Trigonal Ta2Ag from first principles

This crystal was modelled from Mo2Ag (P-3m1; itself made from Mo by substitution) by replacing Mo by Ta.

PBE: plane-wave DFT (VASP), gave the structure
MACE-MPA-0: machine-learned potential, relaxed for itself

Computing times, on virtual CPUs of a shared server
Method | k-points | One run
PBE (VASP) | 9×9×14 | not given
rSCAN (GPAW) | 9×9×14 | 3.4 min on 2 CPUs
MACE-MPA-0 | n/a | under 1 s on 1 CPU
One run is the wall time to compute the 3-atom cell from scratch, at fixed geometry with those k-points, plus any analysis of its bands, orbitals and charges, which differs between methods.

A machine-learned potential finds that this structure, once disturbed, distorts and gains at least 20 meV per atom. The plasma energy is the unscreened one, from the bands' slopes on the Fermi surface, which was sampled on a fine grid of its own, and not on the k-mesh. It is not the plasmon's energy, which is shifted by transitions between bands. Among metals that have been measured, Drude fits to optical data mostly come within 10% of such values for simple and noble metals. They are up to about 40% lower for transition metals and their compounds, and lower still for strongly correlated ones. The mean over directions is a root mean square, and can be far from the value in any one direction: here the values in the basal plane and along c differ by a factor of up to 2.1. Spin-orbit coupling can matter with Ta: in tests on metals with 5d elements, it lowered the plasma energy by 5% typically and 17% at most. The product ρλ of resistivity and mean free path follows from the Fermi surface alone, which was sampled on a fine grid of its own, and not on the k-mesh. It assumes one mean free path λ for all electrons, and gives neither ρ nor λ by itself. The smaller it is, the less resistivity a thin film's or wire's surfaces add. As a guide to real films it is rough: among metals that have been measured, fits to resistivity against thickness match it for some, and are larger for most, at times tenfold. The mean over directions is a harmonic one, and can be far from the value in any one direction: here the values in the basal plane and along c differ by a factor of up to 3.4. Spin-orbit coupling can matter with Ta: in tests on W and Pt, it raised ρλ by 10 to 25%.

The crystal is trigonal (P-3m1). Its primitive cell in POSCAR format:
Ta2Ag
1.0
4.8913 0 0
-2.4457 4.236 0
0 0 2.6427
Ta Ag
2 1
Direct
0.6667 0.3333 0.722
0.3333 0.6667 0.278
0 0 0

Formation energy (eV/atom): PBE gives 0.385, MACE-MPA-0 gives 0.366
Volume per atom (Å³): PBE gives 18.25, MACE-MPA-0 gives 17.88
Drude plasma energy (mean over directions), in eV: PBE gives 5.99
Resistivity times mean free path, ρλ (mean over directions), in 10⁻¹⁶ Ω m²: PBE gives 8.89

It has no band gap in PBE, and the states at the Fermi level are mainly Ta d.

At 0 K, PBE finds it unstable, with imaginary vibration at the zone centre (down to 29i cm⁻¹). In PBE it is unstable against its elements.